Relaxed structures: Zr2Pt2GaSb

Films of Zr2Pt2GaSb with (110) faces were cut to different thicknesses. Each has the bulk's composition, and bare surfaces. Indices refer to the conventional cell of the ordered crystal (I-42d). The in-plane lattice was held at the bulk's, and all atoms relaxed.

The (110) surface of Zr2Pt2GaSb (I-42d), 4.4 Å film, relaxed in r2SCAN (VASP):
12
Lattice="7.6989 -0.0013 0 -2.5542 7.2628 0 0 0 15.2588" pbc="T T F"
Sb -2.497 7.211 6.261
Zr 5.224 1.77 6.592
Pt 0.01 2.712 6.642
Zr 0.04 5.406 6.587
Pt 2.584 6.358 6.719
Ga 2.383 3.776 6.79
Ga 3.66 0.145 8.469
Pt 3.861 2.726 8.54
Pt -1.267 6.344 8.616
Zr 1.317 1.774 8.672
Zr 3.947 5.401 8.667
Sb -1.22 3.58 8.998

The (110) surface of Zr2Pt2GaSb (I-42d), 4.4 Å film, relaxed in PBEsol (GPAW):
12
Lattice="7.6417 -0.0009 0 -2.5349 7.209 0 0 0 15.2588" pbc="T T F"
Sb -2.476 7.157 6.271
Zr 5.174 1.764 6.641
Zr 0.036 5.376 6.592
Pt 0.01 2.694 6.654
Pt 2.555 6.312 6.679
Ga 2.388 3.73 6.754
Ga 3.656 0.125 8.505
Pt 3.823 2.707 8.58
Zr 3.906 5.369 8.618
Pt -1.258 6.298 8.605
Zr 1.304 1.771 8.667
Sb -1.208 3.553 8.988

The (110) surface of Zr2Pt2GaSb (I-42d), 6.6 Å film, relaxed in r2SCAN (VASP):
18
Lattice="7.6989 -0.0013 0 -2.5542 7.2628 0 0 0 17.4695" pbc="T T F"
Sb -2.473 7.23 6.311
Zr 0.038 5.495 6.535
Zr 5.193 1.742 6.598
Pt 0.031 2.759 6.641
Ga 2.375 3.783 6.719
Pt 2.545 6.36 6.663
Zr 1.375 1.752 8.735
Pt 3.876 2.666 8.669
Sb 6.416 3.634 8.735
Zr 3.867 5.44 8.735
Ga 1.296 7.261 8.735
Pt -1.212 6.353 8.8
Ga 7.49 0.134 10.751
Pt -0.02 2.687 10.828
Pt 2.56 6.382 10.806
Zr 5.1 1.771 10.935
Zr 0.097 5.417 10.871
Sb 2.63 3.565 11.159

The (110) surface of Zr2Pt2GaSb (I-42d), 6.6 Å film, relaxed in PBEsol (GPAW):
18
Lattice="7.6417 -0.0009 0 -2.5349 7.209 0 0 0 17.4695" pbc="T T F"
Sb -2.456 7.174 6.334
Zr 5.151 1.734 6.613
Pt 0.028 2.73 6.64
Zr 0.036 5.453 6.552
Ga 2.369 3.748 6.727
Pt 2.535 6.316 6.663
Zr 1.352 1.748 8.735
Pt 3.841 2.65 8.677
Sb 6.37 3.607 8.735
Zr 3.834 5.403 8.735
Ga 1.289 7.206 8.735
Pt -1.208 6.31 8.792
Ga 7.445 0.125 10.743
Pt -0.013 2.673 10.829
Pt 2.543 6.326 10.807
Zr 5.062 1.761 10.917
Zr 0.09 5.378 10.857
Sb 2.613 3.541 11.135

The (110) surface of Zr2Pt2GaSb (I-42d), 8.8 Å film, relaxed in r2SCAN (VASP):
24
Lattice="7.6989 -0.0013 0 -2.5542 7.2628 0 0 0 19.6801" pbc="T T F"
Sb -2.482 7.226 6.274
Zr 0.043 5.476 6.501
Zr 5.168 1.744 6.583
Pt -0.002 2.744 6.678
Pt 2.536 6.376 6.672
Ga 2.354 3.791 6.76
Zr 1.335 1.713 8.725
Pt 3.861 2.664 8.662
Zr 3.885 5.498 8.72
Pt -1.216 6.351 8.737
Sb 6.408 3.635 8.779
Ga 1.298 7.246 8.756
Sb 2.559 3.636 10.901
Pt 2.634 6.35 10.943
Ga 5.147 7.245 10.924
Zr 5.184 1.712 10.955
Pt 0.012 2.665 11.018
Zr 0.035 5.499 10.961
Ga 6.204 3.79 12.92
Pt 3.847 2.743 13.002
Pt -1.314 6.376 13.008
Zr 1.319 1.745 13.097
Zr 3.892 5.475 13.179
Sb 1.367 7.226 13.406

The (110) surface of Zr2Pt2GaSb (I-42d), 8.8 Å film, relaxed in PBEsol (GPAW):
24
Lattice="7.6417 -0.0009 0 -2.5349 7.209 0 0 0 19.6801" pbc="T T F"
Sb -2.466 7.172 6.307
Zr 0.036 5.438 6.528
Zr 5.13 1.734 6.604
Pt -0.002 2.72 6.681
Pt 2.525 6.326 6.68
Ga 2.347 3.756 6.766
Zr 1.316 1.71 8.734
Pt 3.832 2.646 8.672
Zr 3.854 5.452 8.729
Pt -1.211 6.308 8.74
Sb 6.365 3.607 8.785
Ga 1.29 7.191 8.767
Zr 5.137 1.71 10.946
Sb 2.545 3.608 10.895
Pt 2.609 6.307 10.94
Ga 5.111 7.191 10.913
Pt 0.011 2.647 11.008
Zr 0.033 5.453 10.951
Ga 6.168 3.755 12.914
Pt 3.819 2.72 12.999
Pt -1.296 6.327 13
Zr 1.309 1.734 13.076
Zr 3.857 5.438 13.152
Sb 1.354 7.172 13.373
